Relaxed structures: Co4HfZrSi4

In Co4HfZrSi4, every Hf atom was replaced by Ti or V. Each began in the structure of Co4HfZrSi4, and the atoms and the lattice relaxed within its symmetry.

Co4TiZrSi4 (C2/m), relaxed in PBEsol (GPAW):
{"group": "C2/m", "cell": {"a": 10.265, "b": 3.669, "c": 7.32, "beta": 110.81}, "sites": [["Co", "4i", 0.2473, 0, 0.375], ["Co", "4i", 0.248, 0.5, 0.1253], ["Si", "4i", 0.1184, 0.5, 0.3147], ["Si", "4i", 0.1221, 0.5, 0.8062], ["Ti", "2c", 0, 0, 0.5], ["Zr", "2a", 0, 0, 0]]}

Co4VZrSi4 (C2/m), held on the lattice of Co4HfZrSi4, spin-polarized, relaxed in PBEsol (GPAW):
{"group": "C2/m", "cell": {"a": 10.269, "b": 3.705, "c": 7.406, "beta": 111.14}, "sites": [["Co", "4i", 0.2459, 0, 0.375], ["Co", "4i", 0.2465, 0.5, 0.1257], ["Si", "4i", 0.1178, 0.5, 0.317], ["Si", "4i", 0.124, 0.5, 0.8052], ["V", "2c", 0, 0, 0.5], ["Zr", "2a", 0, 0, 0]]}
